Relaxed structures: CF2OS

Biaxial strain was applied to CF2OS in the (010) plane. Positive strain is tensile. The atoms and the rest of the lattice relaxed, so that the only stress is the imposed one.

CF2OS (P21/c), relaxed in HSE06+D3 (VASP):
{"group": "P2_1/c", "cell": {"a": 5.809, "b": 9.362, "c": 6.703, "beta": 115.72}, "sites": [["C", "4e", 0.0631, 0.1644, 0.2666], ["F", "4e", 0.2136, 0.0541, 0.2697], ["F", "4e", 0.362, 0.7455, 0.2722], ["O", "4e", 0.1336, 0.215, 0.7895], ["S", "4e", 0.2307, 0.5969, 0.2747]]}

CF2OS (P21/c), relaxed in r2SCAN+rVV10 (our DFT code):
{"group": "P2_1/c", "cell": {"a": 5.646, "b": 9.201, "c": 6.317, "beta": 115.69}, "sites": [["C", "4e", 0.0672, 0.1665, 0.2707], ["F", "4e", 0.2239, 0.0558, 0.2726], ["F", "4e", 0.369, 0.7496, 0.7692], ["O", "4e", 0.1364, 0.2101, 0.7953], ["S", "4e", 0.2358, 0.5967, 0.2719]]}

CF2OS (P21/c), -0.75% biaxial strain in the (010) plane, relaxed in HSE06+D3 (VASP):
{"group": "P2_1/c", "cell": {"a": 5.764, "b": 9.394, "c": 6.645, "beta": 115.75}, "sites": [["C", "4e", 0.0631, 0.1631, 0.2658], ["F", "4e", 0.2145, 0.0534, 0.2677], ["F", "4e", 0.3636, 0.7435, 0.2696], ["O", "4e", 0.1335, 0.2166, 0.7881], ["S", "4e", 0.2318, 0.5955, 0.2734]]}

CF2OS (P21/c), -0.75% biaxial strain in the (010) plane, relaxed in rVV10 (our DFT code):
{"group": "P2_1/c", "cell": {"a": 5.674, "b": 9.277, "c": 6.429, "beta": 117.21}, "sites": [["C", "4e", 0.0708, 0.1632, 0.2658], ["F", "4e", 0.2277, 0.0491, 0.268], ["F", "4e", 0.3655, 0.7486, 0.2642], ["O", "4e", 0.1428, 0.2141, 0.785], ["S", "4e", 0.2311, 0.5929, 0.2684]]}

CF2OS (P21/c), -0.75% biaxial strain in the (010) plane, relaxed in r2SCAN+D3(BJ) (our DFT code):
{"group": "P2_1/c", "cell": {"a": 5.659, "b": 9.311, "c": 6.373, "beta": 115.65}, "sites": [["C", "4e", 0.0679, 0.166, 0.2703], ["F", "4e", 0.2237, 0.0563, 0.272], ["F", "4e", 0.3674, 0.748, 0.2676], ["O", "4e", 0.1371, 0.2122, 0.7942], ["S", "4e", 0.2336, 0.5967, 0.2711]]}

CF2OS (P21/c), -0.75% biaxial strain in the (010) plane, relaxed in r2SCAN+rVV10 (our DFT code):
{"group": "P2_1/c", "cell": {"a": 5.603, "b": 9.228, "c": 6.267, "beta": 115.67}, "sites": [["C", "4e", 0.0692, 0.1667, 0.2708], ["F", "4e", 0.2276, 0.0564, 0.2735], ["F", "4e", 0.3698, 0.7497, 0.7695], ["O", "4e", 0.1381, 0.2101, 0.7948], ["S", "4e", 0.2356, 0.5969, 0.2716]]}

CF2OS (P21/c), -1.5% biaxial strain in the (010) plane, relaxed in HSE06+D3 (VASP):
{"group": "P2_1/c", "cell": {"a": 5.721, "b": 9.419, "c": 6.595, "beta": 115.75}, "sites": [["C", "4e", 0.0657, 0.1634, 0.2663], ["F", "4e", 0.2188, 0.0539, 0.2695], ["F", "4e", 0.3638, 0.7438, 0.27], ["O", "4e", 0.1361, 0.2165, 0.7879], ["S", "4e", 0.2312, 0.596, 0.273]]}

CF2OS (P21/c), -1.5% biaxial strain in the (010) plane, relaxed in rVV10 (our DFT code):
{"group": "P2_1/c", "cell": {"a": 5.631, "b": 9.307, "c": 6.381, "beta": 117.21}, "sites": [["C", "4e", 0.0729, 0.1633, 0.2661], ["F", "4e", 0.2312, 0.0495, 0.2687], ["F", "4e", 0.3657, 0.7486, 0.2638], ["O", "4e", 0.145, 0.2143, 0.7848], ["S", "4e", 0.2308, 0.5932, 0.2677]]}

CF2OS (P21/c), -1.5% biaxial strain in the (010) plane, relaxed in r2SCAN+D3(BJ) (our DFT code):
{"group": "P2_1/c", "cell": {"a": 5.616, "b": 9.342, "c": 6.325, "beta": 115.65}, "sites": [["C", "4e", 0.0704, 0.1664, 0.2708], ["F", "4e", 0.228, 0.057, 0.2736], ["F", "4e", 0.3678, 0.748, 0.2681], ["O", "4e", 0.1394, 0.2121, 0.7939], ["S", "4e", 0.2331, 0.5971, 0.2708]]}

CF2OS (P21/c), -1.5% biaxial strain in the (010) plane, relaxed in r2SCAN+rVV10 (our DFT code):
{"group": "P2_1/c", "cell": {"a": 5.561, "b": 9.261, "c": 6.22, "beta": 115.67}, "sites": [["C", "4e", 0.0721, 0.1671, 0.2713], ["F", "4e", 0.2324, 0.0571, 0.2753], ["F", "4e", 0.3697, 0.7496, 0.7702], ["O", "4e", 0.1409, 0.2101, 0.7944], ["S", "4e", 0.2348, 0.5974, 0.2715]]}

CF2OS (P21/c), -2.25% biaxial strain in the (010) plane, relaxed in HSE06+D3 (VASP):
{"group": "P2_1/c", "cell": {"a": 5.677, "b": 9.445, "c": 6.545, "beta": 115.75}, "sites": [["C", "4e", 0.068, 0.1635, 0.2667], ["F", "4e", 0.2225, 0.0542, 0.2704], ["F", "4e", 0.364, 0.7439, 0.2699], ["O", "4e", 0.1385, 0.2167, 0.7877], ["S", "4e", 0.2308, 0.5963, 0.2725]]}

CF2OS (P21/c), -2.25% biaxial strain in the (010) plane, relaxed in rVV10 (our DFT code):
{"group": "P2_1/c", "cell": {"a": 5.588, "b": 9.339, "c": 6.332, "beta": 117.21}, "sites": [["C", "4e", 0.0751, 0.1634, 0.2664], ["F", "4e", 0.2349, 0.05, 0.2693], ["F", "4e", 0.3656, 0.7485, 0.2632], ["O", "4e", 0.1471, 0.2146, 0.7846], ["S", "4e", 0.2303, 0.5935, 0.2669]]}

CF2OS (P21/c), -2.25% biaxial strain in the (010) plane, relaxed in r2SCAN+D3(BJ) (our DFT code):
{"group": "P2_1/c", "cell": {"a": 5.573, "b": 9.375, "c": 6.277, "beta": 115.65}, "sites": [["C", "4e", 0.073, 0.1667, 0.2713], ["F", "4e", 0.2324, 0.0577, 0.2752], ["F", "4e", 0.3681, 0.748, 0.2683], ["O", "4e", 0.1417, 0.2122, 0.7939], ["S", "4e", 0.2325, 0.5975, 0.2704]]}

CF2OS (P21/c), -2.25% biaxial strain in the (010) plane, relaxed in r2SCAN+rVV10 (our DFT code):
{"group": "P2_1/c", "cell": {"a": 5.519, "b": 9.295, "c": 6.172, "beta": 115.67}, "sites": [["C", "4e", 0.0744, 0.1673, 0.272], ["F", "4e", 0.2365, 0.0578, 0.277], ["F", "4e", 0.3701, 0.7498, 0.7701], ["O", "4e", 0.143, 0.2102, 0.7946], ["S", "4e", 0.2343, 0.5977, 0.2709]]}

CF2OS (P21/c), -2.25% biaxial strain in the (010) plane, other dimensions held, relaxed in HSE06+D3 (VASP):
{"group": "P2_1/c", "cell": {"a": 5.677, "b": 9.373, "c": 6.545, "beta": 115.75}, "sites": [["C", "4e", 0.0676, 0.1639, 0.2673], ["F", "4e", 0.2223, 0.0539, 0.271], ["F", "4e", 0.3646, 0.7453, 0.2704], ["O", "4e", 0.1382, 0.2154, 0.7888], ["S", "4e", 0.2318, 0.5963, 0.2728]]}

CF2OS (P21/c), -2.25% biaxial strain in the (010) plane, other dimensions held, relaxed in rVV10 (our DFT code):
{"group": "P2_1/c", "cell": {"a": 5.588, "b": 9.248, "c": 6.332, "beta": 117.21}, "sites": [["C", "4e", 0.0739, 0.1635, 0.267], ["F", "4e", 0.2338, 0.0492, 0.2696], ["F", "4e", 0.3668, 0.75, 0.2636], ["O", "4e", 0.1462, 0.2133, 0.7859], ["S", "4e", 0.2321, 0.5932, 0.2674]]}

CF2OS (P21/c), -2.25% biaxial strain in the (010) plane, other dimensions held, relaxed in r2SCAN+D3(BJ) (our DFT code):
{"group": "P2_1/c", "cell": {"a": 5.573, "b": 9.283, "c": 6.277, "beta": 115.65}, "sites": [["C", "4e", 0.0718, 0.1666, 0.2715], ["F", "4e", 0.2311, 0.0567, 0.2752], ["F", "4e", 0.3691, 0.7496, 0.2691], ["O", "4e", 0.141, 0.211, 0.7947], ["S", "4e", 0.2343, 0.5973, 0.271]]}

CF2OS (P21/c), -2.25% biaxial strain in the (010) plane, other dimensions held, relaxed in r2SCAN+rVV10 (our DFT code):
{"group": "P2_1/c", "cell": {"a": 5.519, "b": 9.201, "c": 6.172, "beta": 115.67}, "sites": [["C", "4e", 0.0724, 0.1669, 0.2718], ["F", "4e", 0.2341, 0.0564, 0.2758], ["F", "4e", 0.3714, 0.7487, 0.7698], ["O", "4e", 0.1415, 0.2094, 0.7952], ["S", "4e", 0.2366, 0.597, 0.2711]]}
